Relaxed structures: ZrNb5N6

One point defect at a time was put into ZrNb5N6: Nb-on-Zr antisite; O interstitial. The perfect cell has 48 atoms. Its lattice was held, and the atoms relaxed.

A neutral Nb-on-Zr antisite in ZrNb5N6 (R32), 48-atom cell, relaxed in r2SCAN:
{"group": "R32", "cell": {"a": 10.4, "c": 16.7}, "sites": [["N", "18f", 0.0001, 0.1658, 0.9164], ["N", "18f", 0.0002, 0.6697, 0.9152], ["N", "18f", 0.0029, 0.1676, 0.5817], ["N", "18f", 0.003, 0.1674, 0.7514], ["Nb", "3a", 0, 0, 0], ["Nb", "6c", 0, 0, 0.3336], ["Nb", "9e", 0, 0.3335, 0.5], ["Nb", "9e", 0, 0.8332, 0.5], ["Nb", "18f", 0.0002, 0.8336, 0.1669], ["Nb", "18f", 0.0022, 0.5006, 0.6668], ["Zr", "9d", 0, 0.5002, 0]]}

A neutral Nb-on-Zr antisite in ZrNb5N6 (R32), 48-atom cell, relaxed in PBEsol:
{"group": "R32", "cell": {"a": 10.354, "c": 16.496}, "sites": [["N", "18f", 0.0002, 0.6698, 0.9153], ["N", "18f", 0.0002, 0.1659, 0.9165], ["N", "18f", 0.0031, 0.1676, 0.5819], ["N", "18f", 0.0034, 0.1674, 0.7513], ["Nb", "3a", 0, 0, 0], ["Nb", "6c", 0, 0, 0.3336], ["Nb", "9e", 0, 0.3336, 0.5], ["Nb", "9e", 0, 0.8332, 0.5], ["Nb", "18f", 0.0003, 0.8337, 0.1669], ["Nb", "18f", 0.0022, 0.5008, 0.6668], ["Zr", "9d", 0, 0.5, 0]]}

A neutral O interstitial in ZrNb5N6 (R32), 48-atom cell, relaxed in r2SCAN:
{"group": "R3", "cell": {"a": 10.4, "c": 16.7}, "sites": [["N", "9b", 0.0004, 0.1646, 0.7522], ["N", "9b", 0.0006, 0.1921, 0.0796], ["N", "9b", 0.0008, 0.6671, 0.4177], ["N", "9b", 0.0026, 0.1663, 0.5814], ["N", "9b", 0.0055, 0.6708, 0.5827], ["N", "9b", 0.1642, 0.0003, 0.4175], ["N", "9b", 0.1659, 0.4986, 0.5837], ["N", "9b", 0.166, 0.4965, 0.9142], ["Nb", "3a", 0, 0, 0.331], ["Nb", "3a", 0, 0, 0.6669], ["Nb", "9b", 0.0001, 0.8195, 0.1658], ["Nb", "9b", 0.0004, 0.8348, 0.4996], ["Nb", "9b", 0.0005, 0.3371, 0.1671], ["Nb", "9b", 0.0032, 0.5003, 0.3328], ["Nb", "9b", 0.1664, 0.3362, 0.9989], ["Nb", "9b", 0.1667, 0.1658, 0.8342], ["O", "3a", 0, 0, 0.1392], ["Zr", "3a", 0, 0, 0.005], ["Zr", "9b", 0.1665, 0.3337, 0.333]]}

A neutral O interstitial in ZrNb5N6 (R32), 48-atom cell, relaxed in PBEsol:
{"group": "R3", "cell": {"a": 10.354, "c": 16.496}, "sites": [["N", "9b", 0.0006, 0.1648, 0.7519], ["N", "9b", 0.0009, 0.667, 0.4173], ["N", "9b", 0.0011, 0.192, 0.0802], ["N", "9b", 0.0029, 0.1661, 0.5817], ["N", "9b", 0.0062, 0.6713, 0.5829], ["N", "9b", 0.1641, 0.0006, 0.4172], ["N", "9b", 0.1661, 0.4988, 0.5838], ["N", "9b", 0.1667, 0.497, 0.9143], ["Nb", "3a", 0, 0, 0.331], ["Nb", "3a", 0, 0, 0.6668], ["Nb", "9b", 0.0002, 0.8346, 0.4996], ["Nb", "9b", 0.0003, 0.8199, 0.1658], ["Nb", "9b", 0.0004, 0.3377, 0.1674], ["Nb", "9b", 0.0033, 0.5003, 0.333], ["Nb", "9b", 0.1663, 0.1657, 0.834], ["Nb", "9b", 0.167, 0.3363, 0.9989], ["O", "3a", 0, 0, 0.1384], ["Zr", "3a", 0, 0, 0.0046], ["Zr", "9b", 0.1666, 0.3338, 0.3329]]}
